Computed properties of ScInO3 (Pna21)

This crystal was modelled from In2O3 (Pbcn) by replacing 50% of the In by Sc in an ordered pattern.

We optimised the atoms and lattice with plane-wave r2SCAN in VASP, keeping the symmetry. We then ran the hybrid HSE06 (VASP) on the result. For comparison we relaxed it with PBE (VASP).

Computing times, on virtual CPUs of a shared server
Method | k-points | One run
r2SCAN (VASP) | 3×4×4 | not given
r2SCAN (GPAW) | 3×4×4 | 50 min on 8 CPUs
PBE (VASP) | 3×4×4 | not given
SCAN (VASP) | 3×4×4 | not given
HSE06 (VASP) | 2×2×2 | not given
One run is the wall time to compute the 20-atom cell from scratch, at fixed geometry with those k-points, plus any analysis of its bands, orbitals and charges, which differs between methods.

data_ScInO3
_symmetry_space_group_name_H-M 'Pna21'
_symmetry_Int_Tables_number 33
_cell_length_a 5.555
_cell_length_b 5.432
_cell_length_c 7.89
_cell_angle_alpha 90
_cell_angle_beta 90
_cell_angle_gamma 90
loop_
_atom_site_label
_atom_site_fract_x
_atom_site_fract_y
_atom_site_fract_z
O1 0.0904 0.3685 0.1526
O2 0.1168 0.8492 0.3491
O3 0.2547 0.2953 0.4915
Sc1 0.4741 0.0018 0.3886
In1 0.0331 0.0042 0.6182

Sc has 6 O at 2.07 to 2.23 Å; In has 6 O at 2.14 to 2.33 Å.

Property | r2SCAN | HSE06 | PBE
Band gap (eV) | 3.28 | 4.23 | 2.51
Formation energy (eV/atom) | −2.816 | n/a | −2.494
Volume per atom (Å³) | 11.90 | n/a | 12.21
Harmonic-mean electron mass (m_e) | 0.383 | n/a | 0.371
Harmonic-mean hole mass (m_e) | n/a | n/a | 2.11

In r2SCAN the gap is indirect; the valence edge is mainly O p; the conduction edge is mainly In s, O s and O p.

At 0 K, the machine-learned potential MACE-MPA-0 finds no imaginary vibration in a supercell of 80 atoms. Its r2SCAN energy of mixing from In2O3 and Sc2O3 in the Pbcn structure is +15 meV/atom.